Relaxed structures: CoTi2S4

Films of CoTi2S4 with (100) faces were cut to different thicknesses. Each has the bulk's composition, and bare surfaces. The in-plane lattice was held at the bulk's, and all atoms relaxed.

The (100) surface of CoTi2S4 (C2/m), 5.5 Å film, spin-polarized, relaxed in PBEsol:
7
Lattice="5.7115 0 0 0 3.3126 0 0 0 18.3268" pbc="T T F"
Ti 0 0 6.857
S 4.479 1.656 7.713
S 1.905 0 7.956
Co 2.784 1.656 9.163
S 3.663 0 10.371
S 1.09 1.656 10.614
Ti 5.569 0 11.47

The (100) surface of CoTi2S4 (C2/m), 11.0 Å film, spin-polarized, relaxed in PBEsol:
14
Lattice="5.7115 0 0 0 3.3126 0 0 0 23.8041" pbc="T T F"
Ti 0.02 0 6.842
S 4.549 1.656 7.806
S 1.96 0 7.887
Co 2.777 1.656 9.156
S 3.687 0 10.428
S 0.867 1.656 10.392
Ti 5.654 0 11.833
Ti 2.699 1.656 11.971
S 1.774 0 13.412
S 4.666 1.656 13.376
Co 5.576 0 14.648
S 0.681 1.656 15.917
S 3.804 0 15.998
Ti 2.622 1.656 16.962

The (100) surface of CoTi2S4 (C2/m), 11.0 Å film, spin-polarized, relaxed in r2SCAN (doubtful):
14
Lattice="5.834 0 0 0 3.3658 0 0 0 23.8041" pbc="T T F"
Ti 5.818 0 6.682
S 4.598 1.683 7.587
S 1.901 0 7.692
Co 2.762 1.683 9.058
S 0.868 1.683 10.425
S 3.776 0 10.457
Ti 5.777 0 11.893
Ti 2.755 1.683 11.911
S 4.756 1.683 13.347
S 1.83 0 13.379
Co 5.77 0 14.747
S 0.798 1.683 16.112
S 3.934 0 16.217
Ti 2.714 1.683 17.122

The (100) surface of CoTi2S4 (C2/m), 16.4 Å film, spin-polarized, relaxed in PBEsol:
21
Lattice="5.7115 0 0 0 3.3126 0 0 0 29.2814" pbc="T T F"
Ti 0.029 0 6.845
S 4.561 1.656 7.816
S 1.975 0 7.879
Co 2.782 1.656 9.161
S 3.688 0 10.431
S 0.871 1.656 10.386
Ti 5.651 0 11.826
Ti 2.697 1.656 11.971
S 1.764 0 13.411
S 4.67 1.656 13.353
Co 5.569 0 14.641
S 3.662 0 15.87
S 0.756 1.656 15.929
Ti 2.729 1.656 17.311
Ti 5.487 0 17.455
S 1.738 0 18.85
S 4.555 1.656 18.895
Co 2.644 1.656 20.121
S 3.451 0 21.402
S 0.865 1.656 21.465
Ti 5.397 0 22.436

The (100) surface of CoTi2S4 (C2/m), 16.4 Å film, spin-polarized, relaxed in r2SCAN (doubtful):
21
Lattice="5.834 0 0 0 3.3658 0 0 0 29.2814" pbc="T T F"
Ti 5.772 0 6.566
S 4.553 1.683 7.474
S 1.858 0 7.57
Co 2.718 1.683 8.935
S 3.725 0 10.337
S 0.827 1.683 10.295
Ti 5.73 0 11.745
Ti 2.704 1.683 11.8
S 4.711 1.683 13.221
S 1.778 0 13.261
Co 5.688 0 14.641
S 3.764 0 16.021
S 0.831 1.683 16.061
Ti 5.646 0 17.536
Ti 2.838 1.683 17.482
S 1.817 0 18.944
S 4.715 1.683 18.987
Co 2.824 1.683 20.347
S 3.685 0 21.711
S 0.989 1.683 21.807
Ti 5.605 0 22.715
